Crystal record: CoNi12Ga3 (P4/mmm)

CoNi12Ga3 was modelled from RuNi12Ga3 (P4/mmm) by replacing Ru by Co.

Structure relaxed by r2SCAN in the program VASP. Relaxed separately: PBEsol (VASP) and the machine-learned potential MACE-MPA-0.

Computing times, on virtual CPUs of a shared Intel Xeon server
Method | k-points | One run
r2SCAN (VASP) | 9×9×2 | 18 min on 16 CPUs
PBEsol (VASP) | 9×9×2 | 3.8 min on 16 CPUs
MACE-MPA-0 | n/a | under 1 s on 1 CPU
One run is the wall time to compute the 16-atom cell from scratch, at fixed geometry with those k-points, plus any analysis of its bands, orbitals and charges, which differs between methods.

r2SCAN tends to overstate a metal's moments. The density of states is a broadened average over interpolated bands, and can be 20% or more from the value at the Fermi level itself. The spins were started parallel, and another order may lie lower.

The crystal is tetragonal (P4/mmm). Its primitive cell in fractional coordinates:
a, b, c = 3.523, 3.523, 14.137 Å; α, β, γ = 90°, 90°, 90°
Ni 0 0 0
Ni 0 0 0.5
Ni 0 0 0.248
Ni 0 0 0.752
Ni 0 0.5 0.1215
Ni 0 0.5 0.8785
Ni 0.5 0 0.1215
Ni 0.5 0 0.8785
Ni 0 0.5 0.374
Ni 0 0.5 0.626
Ni 0.5 0 0.374
Ni 0.5 0 0.626
Ga 0.5 0.5 0.5
Ga 0.5 0.5 0.2491
Ga 0.5 0.5 0.7509
Co 0.5 0.5 0

Formation energy (eV/atom): r2SCAN gives −0.218, PBEsol gives −0.239, MACE-MPA-0 gives −0.214
Spin moment per atom (μB): r2SCAN gives 0.45, PBEsol gives 0.37
Volume per atom (Å³): r2SCAN gives 10.97, PBEsol gives 10.84, MACE-MPA-0 gives 11.34
Bulk modulus (GPa): MACE-MPA-0 gives 183
Density of states within 0.4 eV of E_F (states/eV per atom): r2SCAN gives 0.70, PBEsol gives 1.06

It has no band gap in r2SCAN, and the states at the Fermi level are mainly Ni d.

At 0 K, MACE-MPA-0 finds no imaginary vibration in a supercell of 64 atoms.